Computed properties of Rb4LiH5 (R-3m)

This crystal was built from Cs4KH5 (R-3m) by replacing Cs by Rb, then replacing K by Li.

The geometry is from r2SCAN (our DFT code, 500 eV cutoff) under symmetry constraints. Single-point runs followed with G0W0@r2SCAN (VASP). Values from PBEsol (our DFT code) follow a separate relaxation.

Computing times, on virtual CPUs of a shared AMD EPYC server
Method | k-points | One run
r2SCAN (our DFT code) | 6×6×6 | 28 s on 1 CPU
PBEsol (our DFT code) | 6×6×6 | 15 s on 1 CPU
r2SCAN-L (VASP) | 6×6×6 | not given
RS-DDH (VASP) | 4×4×4 | not given
HSE06 (our DFT code) | 4×4×4 | 36 s on 2 CPUs
G0W0@r2SCAN (VASP) | 3×3×3 | not given
evGW@r2SCAN (VASP) | 3×3×3 | not given
One run is the wall time to compute the 10-atom cell from scratch, at fixed geometry with those k-points, plus any analysis of its bands, orbitals and charges, which differs between methods. One run of RS-DDH (VASP) leaves out the run for its permittivity. Semilocal runs correct the energies, forces and stresses of HSE06 (our DFT code) for a coarse k-mesh, and a single run's time leaves them out.

A machine-learned potential finds that this structure, once disturbed, distorts and gains at least 70 meV per atom. The G0W0@r2SCAN k-mesh misses a band edge, which was reached by a step of 0.20 eV along the r2SCAN bands.

Property | r2SCAN | G0W0@r2SCAN | PBEsol
Band gap (eV) | 3.24 | 5.13 | 2.62
Formation energy (eV/atom) | −0.192 | n/a | −0.135
Volume per atom (Å³) | 22.98 | n/a | 22.06
Harmonic-mean hole mass (m_e) | 1.43 | n/a | 1.25
Mean electronic permittivity | 2.82 | n/a | 3.20
Highest TO phonon at Γ (cm⁻¹) | 819 | n/a | 799

In r2SCAN the gap is indirect; the valence edge is mainly H s; the conduction edge is mainly Rb s. evGW@r2SCAN tends to overestimate gaps. The self-consistent evGW@r2SCAN in the program VASP gives a band gap of 6.00 eV.

At 0 K, r2SCAN finds it unstable, with imaginary vibration at the zone centre (down to 252i cm⁻¹).

The crystal is trigonal (R-3m). Its primitive cell in POSCAR format:
Rb4LiH5
1.0
1.9925 3.4511 0
-1.9925 3.4511 0
0 -2.3008 16.7057
H Li Rb
5 1 4
Direct
0.5 0.5 0.5
0.0948 0.0948 0.2845
0.9052 0.9052 0.7155
0.3107 0.3107 0.9321
0.6893 0.6893 0.0679
0 0 0
0.2026 0.2026 0.6078
0.7974 0.7974 0.3922
0.3923 0.3923 0.1768
0.6077 0.6077 0.8232